Relaxed structures: SnGeSe4

In SnGeSe4, one Se atom in 16 (next to 2 Ge and 1 Sn) was replaced by P, As or Sb. All runs used one cell of 24 atoms, in which the atoms and the lattice relaxed.

SnGeSe4 (P2/m), relaxed in r2SCAN+D3(BJ) (VASP):
{"group": "P2/m", "cell": {"a": 6.163, "b": 3.71, "c": 6.447, "beta": 90.08}, "sites": [["Ge", "1f", 0, 0.5, 0.5], ["Se", "2m", 0.2444, 0, 0.3456], ["Se", "2n", 0.2525, 0.5, 0.8199], ["Sn", "1a", 0, 0, 0]]}

SnGeSe4 (P2/m), relaxed in rev-vdW-DF2 (VASP):
{"group": "P2/m", "cell": {"a": 6.009, "b": 3.749, "c": 6.523, "beta": 90.05}, "sites": [["Ge", "1f", 0, 0.5, 0.5], ["Se", "2m", 0.2548, 0, 0.3449], ["Se", "2n", 0.2642, 0.5, 0.8202], ["Sn", "1a", 0, 0, 0]]}

SnGeSe4 (P2/m), relaxed in LDA (CP2K):
{"group": "P2/m", "cell": {"a": 5.81, "b": 3.695, "c": 6.424, "beta": 90.02}, "sites": [["Ge", "1f", 0, 0.5, 0.5], ["Se", "2m", 0.2583, 0, 0.6555], ["Se", "2n", 0.2677, 0.5, 0.1797], ["Sn", "1a", 0, 0, 0]]}

P substituting for Se (next to 2 Ge and 1 Sn) in SnGeSe4 (P2/m), 1 in 16, relaxed in r2SCAN+D3(BJ) (VASP):
24
Lattice="-5.9127 0 -6.4792 5.9328 0 -6.4955 5.9228 -7.4371 -0.0082" pbc="T T T"
Se 4.388 -5.556 -11.797
Se 1.505 0 -10.752
Se 1.485 -3.753 -10.706
Ge 5.936 -5.572 -9.738
Ge 0.013 -1.865 -9.73
Se 4.433 -3.739 -8.71
Se -1.468 0 -8.729
Se 7.506 -5.592 -7.677
Se 1.583 -1.845 -7.669
Se 1.572 -5.581 -7.634
Sn 0.034 -3.719 -6.49
Sn 5.957 -3.718 -6.498
Sn 0.024 0 -6.482
Sn 5.876 0 -6.529
Se 4.375 -5.572 -5.365
Se -1.548 -1.865 -5.356
Se 4.378 -1.881 -5.31
Se 1.526 0 -4.274
Se 1.475 -3.684 -4.219
Ge 5.866 -5.624 -3.238
Ge -0.056 -1.813 -3.23
P -1.376 0 -2.276
Se 4.423 -3.698 -2.223
Se 1.562 -1.857 -1.147

P substituting for Se (next to 2 Ge and 1 Sn) in SnGeSe4 (P2/m), 1 in 16, relaxed in rev-vdW-DF2 (VASP):
24
Lattice="-5.6925 0 -6.5943 5.674 0 -6.5764 5.6832 -7.5635 0.0089" pbc="T T T"
Se 4.088 -5.636 -11.947
Se 1.507 0 -10.956
Se 1.477 -3.82 -10.863
Ge 5.701 -5.676 -9.872
Ge 0.017 -1.888 -9.881
Se 4.159 -3.828 -8.809
Se -1.474 0 -8.847
Se 1.543 -5.704 -7.775
Se 7.319 -5.691 -7.771
Se 1.636 -1.872 -7.78
Sn 0.044 -3.789 -6.587
Sn 5.727 -3.774 -6.578
Sn 0.041 0 -6.572
Sn 5.558 0 -6.631
Se 4.103 -5.662 -5.452
Se -1.58 -1.901 -5.461
Se 4.098 -1.928 -5.362
Se 1.487 -3.744 -4.277
Se 1.498 0 -4.297
Ge 5.561 -5.725 -3.259
Ge -0.122 -1.839 -3.268
P -1.499 0 -2.302
Se 4.169 -3.736 -2.224
Se 1.553 -1.859 -1.189

P substituting for Se (next to 2 Ge and 1 Sn) in SnGeSe4 (P2/m), 1 in 16, relaxed in LDA (CP2K) (doubtful: it relaxed to a cell whose proportions differ from the given one's by over 8%):
24
Lattice="-5.4021 0 -6.5103 5.3984 0 -6.5065 5.4002 -7.4918 0.0019" pbc="T T T"
Se 3.867 -5.595 -11.799
Se 1.536 0 -10.824
Se 1.463 -3.793 -10.744
Ge 5.47 -5.63 -9.752
Ge 0.069 -1.862 -9.754
Se 3.925 -3.812 -8.71
Se -1.4 0 -8.745
Se 1.49 -5.662 -7.707
Se 7.051 -5.643 -7.67
Se 1.651 -1.849 -7.671
Sn 5.27 0 -6.564
Sn 0.051 -3.764 -6.507
Sn 5.452 -3.727 -6.505
Sn 0.054 0 -6.499
Se 3.845 -5.601 -5.421
Se -1.555 -1.891 -5.423
Se 3.869 -1.897 -5.291
Se 1.465 -3.699 -4.236
Se 1.421 0 -4.224
Ge 5.24 -5.664 -3.236
Ge -0.16 -1.828 -3.238
P -1.533 0 -2.259
Se 3.927 -3.68 -2.202
Se 1.491 -1.829 -1.199

As substituting for Se (next to 2 Ge and 1 Sn) in SnGeSe4 (P2/m), 1 in 16, relaxed in r2SCAN+D3(BJ) (VASP):
24
Lattice="-6.115 0 -6.3384 5.9968 0 -6.2512 6.0559 -8.0758 0.0436" pbc="T T T"
Se 4.17 -6.081 -11.144
Se 1.356 0 -10.937
Se 1.571 -4.017 -10.749
Ge 0.059 -1.751 -9.458
Ge 6.115 -6.325 -9.415
Se 4.644 -4.193 -8.382
As 3.209 0 -8.42
Se -1.4 0 -8.219
Se 1.219 -6.153 -7.466
Se 1.974 -1.81 -7.48
Se 8.03 -6.266 -7.437
Sn 5.384 0 -6.389
Sn 0.254 0 -6.164
Sn -0.354 -4.357 -6.133
Sn 5.702 -3.719 -6.089
Se 4.673 -6.092 -4.981
Se -1.383 -1.983 -5.025
Se 4.229 -1.995 -4.849
Se 1.631 -4.059 -4.454
Se 1.5 0 -3.937
Ge 0.259 -2.496 -3.273
Ge 6.315 -5.58 -3.229
Se 4.703 -3.883 -2.088
Se 1.278 -1.923 -1.171

As substituting for Se (next to 2 Ge and 1 Sn) in SnGeSe4 (P2/m), 1 in 16, relaxed in rev-vdW-DF2 (VASP):
24
Lattice="-6.0389 0 -6.4025 5.8764 0 -6.2703 5.9577 -8.058 0.0661" pbc="T T T"
Se 4.009 -6.061 -11.207
Se 1.364 0 -11.001
Se 1.565 -3.957 -10.777
Ge 5.97 -6.268 -9.453
Ge 0.013 -1.79 -9.519
As 3.114 0 -8.585
Se 4.488 -4.227 -8.452
Se -1.476 0 -8.302
Se 1.911 -1.861 -7.553
Se 7.869 -6.197 -7.487
Se 1.256 -6.15 -7.452
Sn 5.264 0 -6.454
Sn -0.366 -4.298 -6.184
Sn 0.17 0 -6.192
Sn 5.592 -3.76 -6.118
Se -1.468 -1.951 -5.012
Se 4.489 -6.107 -4.946
Se 4.091 -1.997 -4.871
Se 1.646 -4.101 -4.44
Se 1.547 0 -3.946
Ge 0.294 -2.424 -3.284
Ge 6.252 -5.634 -3.217
Se 4.569 -3.831 -2.116
Se 1.337 -1.908 -1.116

As substituting for Se (next to 2 Ge and 1 Sn) in SnGeSe4 (P2/m), 1 in 16, relaxed in LDA (CP2K):
24
Lattice="-5.7712 0 -6.3416 5.6444 0 -6.2396 5.7078 -7.7885 0.051" pbc="T T T"
Se 3.866 -5.822 -11.223
Se 1.333 0 -10.827
Se 1.552 -3.755 -10.574
Ge 0.003 -1.779 -9.463
Ge 5.711 -6.009 -9.412
As 3.083 0 -8.485
Se 4.244 -4.073 -8.426
Se -1.441 0 -8.284
Se 1.812 -1.84 -7.499
Se 1.294 -5.945 -7.385
Se 7.52 -5.948 -7.448
Sn 5.106 0 -6.41
Sn -0.255 -4.08 -6.185
Sn 0.144 0 -6.164
Sn 5.452 -3.708 -6.134
Se 4.253 -5.903 -4.972
Se -1.454 -1.886 -5.023
Se 3.929 -1.966 -4.932
Se 1.616 -4.034 -4.284
Se 1.517 0 -3.915
Ge 5.979 -5.482 -3.188
Ge 0.271 -2.306 -3.239
Se 4.308 -3.715 -2.136
Se 1.358 -1.844 -1.095

Sb substituting for Se (next to 2 Ge and 1 Sn) in SnGeSe4 (P2/m), 1 in 16, relaxed in r2SCAN+D3(BJ) (VASP):
24
Lattice="-7.0853 0 -7.0005 5.5232 0 -5.7342 6.3042 -7.7074 0.6331" pbc="T T T"
Se 0.421 -3.714 -10.76
Se 0.327 0 -10.753
Se 3.371 -5.834 -10.627
Ge -1.093 -1.844 -9.458
Sb 2.177 0 -8.94
Ge 5.212 -5.863 -8.824
Se -2.429 0 -8.197
Se 3.867 -3.88 -7.735
Se 0.515 -5.961 -7.608
Se 0.803 -1.945 -7.502
Se 7.107 -5.762 -6.869
Sn -0.756 -4.07 -6.292
Sn -0.63 0 -6.239
Sn 4.565 0 -6.244
Sn 5.549 -3.638 -5.659
Se -2.023 -1.956 -4.911
Se 1.202 -3.993 -4.393
Se 4.281 -5.752 -4.278
Se 4.152 -1.874 -4.26
Se 1.025 0 -4.183
Ge -0.036 -2.267 -3.256
Ge 6.269 -5.44 -2.623
Se 4.648 -3.827 -1.368
Se 1.296 -1.746 -1.241

Sb substituting for Se (next to 2 Ge and 1 Sn) in SnGeSe4 (P2/m), 1 in 16, relaxed in rev-vdW-DF2 (VASP):
24
Lattice="-6.9749 0 -6.999 5.4758 0 -5.7722 6.2253 -7.8252 0.6134" pbc="T T T"
Se 0.51 -3.764 -10.793
Se 0.35 0 -10.842
Se 3.285 -5.92 -10.659
Ge -1.043 -1.862 -9.488
Sb 2.223 0 -8.981
Ge 5.183 -5.963 -8.875
Se -2.411 0 -8.234
Se 3.799 -3.958 -7.788
Se 0.571 -6.074 -7.594
Se 0.879 -1.983 -7.541
Se 7.104 -5.843 -6.927
Sn -0.743 -4.157 -6.294
Sn -0.573 0 -6.263
Sn 4.495 0 -6.276
Sn 5.482 -3.668 -5.681
Se -2.022 -1.988 -4.944
Se 1.259 -4.061 -4.408
Se 4.203 -5.837 -4.331
Se 4.034 -1.905 -4.273
Se 1.09 0 -4.175
Ge -0.015 -2.303 -3.264
Ge 6.211 -5.522 -2.651
Se 4.549 -3.867 -1.403
Se 1.321 -1.751 -1.209

Sb substituting for Se (next to 2 Ge and 1 Sn) in SnGeSe4 (P2/m), 1 in 16, relaxed in LDA (CP2K):
24
Lattice="-6.727 0 -6.8054 5.4193 0 -5.752 6.0732 -7.6749 0.5267" pbc="T T T"
Se 0.438 0 -10.665
Se 3.322 -5.792 -10.582
Se 0.629 -3.679 -10.585
Ge -0.893 -1.825 -9.343
Ge 5.18 -5.85 -8.817
Sb 2.334 0 -8.823
Se -2.249 0 -8.131
Se 3.797 -3.902 -7.772
Se 0.653 -5.952 -7.449
Se 0.945 -1.943 -7.42
Se 7.019 -5.732 -6.894
Sn -0.654 -4.06 -6.197
Sn -0.482 0 -6.156
Sn 4.513 0 -6.23
Sn 5.419 -3.615 -5.67
Se -1.922 -1.934 -4.865
Se 4.151 -5.741 -4.338
Se 1.283 -3.996 -4.306
Se 3.976 -1.883 -4.303
Se 1.131 0 -4.079
Ge 0.019 -2.256 -3.207
Ge 6.092 -5.419 -2.68
Se 4.451 -3.773 -1.493
Se 1.307 -1.723 -1.17
